Relaxed structures: AuCu2AlS4

One point defect at a time was put into AuCu2AlS4: Al vacancy; S-on-Au antisite. The perfect cell has 32 atoms. Its lattice was held, and the atoms relaxed.

AuCu2AlS4 (I-42m), relaxed in r2SCAN:
{"group": "I-42m", "cell": {"a": 5.395, "c": 10.466}, "sites": [["Al", "2b", 0, 0, 0.5], ["Au", "2a", 0, 0, 0], ["Cu", "4d", 0, 0.5, 0.25], ["S", "8i", 0.2346, 0.2346, 0.6318]]}

AuCu2AlS4 (I-42m), relaxed in PBEsol:
{"group": "I-42m", "cell": {"a": 5.329, "c": 10.487}, "sites": [["Al", "2b", 0, 0, 0.5], ["Au", "2a", 0, 0, 0], ["Cu", "4d", 0, 0.5, 0.25], ["S", "8i", 0.2372, 0.2372, 0.633]]}

AuCu2AlS4 (I-42m), relaxed in r2SCAN+SOC:
{"group": "I-42m", "cell": {"a": 5.387, "c": 10.48}, "sites": [["Al", "2b", 0, 0, 0.5], ["Au", "2a", 0, 0, 0], ["Cu", "4d", 0, 0.5, 0.25], ["S", "8i", 0.2353, 0.2353, 0.6314]]}

A neutral Al vacancy in AuCu2AlS4 (I-42m), 32-atom cell, relaxed in r2SCAN:
{"group": "I-4m2", "cell": {"a": 7.63, "c": 20.932}, "sites": [["Al", "2b", 0, 0, 0.5], ["Al", "2c", 0, 0.5, 0.25], ["Al", "2d", 0, 0.5, 0.75], ["Au", "4e", 0, 0, 0.2505], ["Au", "4f", 0, 0.5, 0.0124], ["Cu", "16j", 0.2435, 0.2502, 0.123], ["S", "8i", 0, 0.2303, 0.0653], ["S", "8i", 0, 0.2403, 0.5643], ["S", "8i", 0, 0.265, 0.3168], ["S", "8i", 0, 0.2651, 0.8163]]}

A neutral Al vacancy in AuCu2AlS4 (I-42m), 32-atom cell, relaxed in PBEsol:
{"group": "I-4m2", "cell": {"a": 7.536, "c": 20.974}, "sites": [["Al", "2b", 0, 0, 0.5], ["Al", "2c", 0, 0.5, 0.25], ["Al", "2d", 0, 0.5, 0.75], ["Au", "4e", 0, 0, 0.2514], ["Au", "4f", 0, 0.5, 0.0129], ["Cu", "16j", 0.2433, 0.2495, 0.1221], ["S", "8i", 0, 0.2237, 0.0636], ["S", "8i", 0, 0.2442, 0.5642], ["S", "8i", 0, 0.2618, 0.8169], ["S", "8i", 0, 0.2633, 0.3182]]}

A neutral Al vacancy in AuCu2AlS4 (I-42m), 32-atom cell, relaxed in r2SCAN+SOC:
{"group": "I-4m2", "cell": {"a": 7.618, "c": 20.961}, "sites": [["Al", "2b", 0, 0, 0.5], ["Al", "2c", 0, 0.5, 0.25], ["Al", "2d", 0, 0.5, 0.75], ["Au", "4e", 0, 0, 0.2503], ["Au", "4f", 0, 0.5, 0.012], ["Cu", "16j", 0.2436, 0.2504, 0.123], ["S", "8i", 0, 0.2315, 0.0652], ["S", "8i", 0, 0.2408, 0.5641], ["S", "8i", 0, 0.2642, 0.3164], ["S", "8i", 0, 0.2645, 0.8161]]}

A neutral S-on-Au antisite in AuCu2AlS4 (I-42m), 32-atom cell, relaxed in r2SCAN:
32
Lattice="5.3949 5.3949 0 -5.3949 5.3949 0 0 5.3949 10.4658" pbc="T T T"
Au -0.006 5.4 0.011
S 4.937 5.4 0.011
Al 2.654 8.128 0.078
S -1.571 9.554 1.3
S -1.375 3.928 1.407
S 1.341 6.893 1.4
S -3.772 6.925 1.511
Cu 0.061 2.687 2.635
Cu -2.612 5.369 2.63
Cu -0.062 8.195 2.61
Cu 2.599 5.528 2.716
S 1.275 9.549 3.828
S 1.27 4.155 3.907
S -1.232 6.694 3.871
S 4.14 6.697 3.87
Au -2.656 8.097 5.244
Au 2.638 8.097 5.244
Al 0.003 10.785 5.219
Al 0.003 5.41 5.269
S -1.232 9.501 6.616
S 4.14 9.498 6.618
S 1.27 12.04 6.581
S 1.275 6.645 6.66
Cu 2.599 10.667 7.772
Cu -0.062 8 7.878
Cu -2.612 10.825 7.858
Cu 0.061 13.508 7.852
S -3.772 9.27 8.977
S 1.341 9.302 9.087
S -1.375 12.267 9.08
S -1.571 6.641 9.187
Al 2.654 8.066 10.409

A neutral S-on-Au antisite in AuCu2AlS4 (I-42m), 32-atom cell, relaxed in PBEsol:
32
Lattice="5.3286 5.3286 0 -5.3286 5.3286 0 0 5.3286 10.487" pbc="T T T"
Au -0.029 5.334 0.011
S 4.919 5.334 0.011
Al 2.623 8.031 0.089
S -1.532 9.419 1.332
S -1.34 3.889 1.434
S 1.314 6.785 1.413
S -3.764 6.802 1.492
Cu 0.068 2.642 2.647
Cu -2.59 5.304 2.633
Cu -0.071 8.115 2.582
Cu 2.586 5.452 2.707
S -1.238 6.639 3.843
S 1.267 9.415 3.831
S 1.271 4.091 3.891
S 4.082 6.623 3.879
Al 0 10.638 5.25
Al 0 5.357 5.259
Au -2.631 7.998 5.254
Au 2.611 7.998 5.254
S 4.082 9.373 6.629
S 1.271 11.905 6.618
S 1.267 6.581 6.678
S -1.238 9.357 6.666
Cu 2.586 10.544 7.802
Cu -0.071 7.881 7.926
Cu -2.59 10.692 7.876
Cu 0.068 13.354 7.861
S -3.764 9.194 9.017
S 1.314 9.211 9.096
S -1.34 12.107 9.075
S -1.532 6.576 9.176
Al 2.623 7.965 10.42

A neutral S-on-Au antisite in AuCu2AlS4 (I-42m), 32-atom cell, relaxed in r2SCAN+SOC:
32
Lattice="5.3869 5.3869 0 -5.3869 5.3869 0 0 5.3869 10.4803" pbc="T T T"
Au -0.01 5.392 0.011
S 4.93 5.392 0.011
Al 2.65 8.117 0.079
S -1.57 9.539 1.302
S -1.368 3.924 1.406
S 1.334 6.879 1.398
S -3.765 6.912 1.511
Cu 0.064 2.681 2.64
Cu -2.607 5.36 2.634
Cu -0.064 8.184 2.614
Cu 2.594 5.52 2.719
S 1.276 9.53 3.838
S 1.272 4.145 3.918
S -1.233 6.686 3.881
S 4.13 6.691 3.879
Al 0.003 10.769 5.225
Al 0.003 5.402 5.277
Au -2.652 8.085 5.251
Au 2.637 8.085 5.251
S -1.233 9.485 6.621
S 4.13 9.48 6.623
S 1.272 12.026 6.584
S 1.276 6.64 6.664
Cu 2.594 10.651 7.783
Cu -0.064 7.987 7.889
Cu -2.607 10.811 7.868
Cu 0.064 13.49 7.862
S -3.765 9.259 8.991
S 1.334 9.291 9.104
S -1.368 12.247 9.096
S -1.57 6.632 9.2
Al 2.65 8.054 10.423
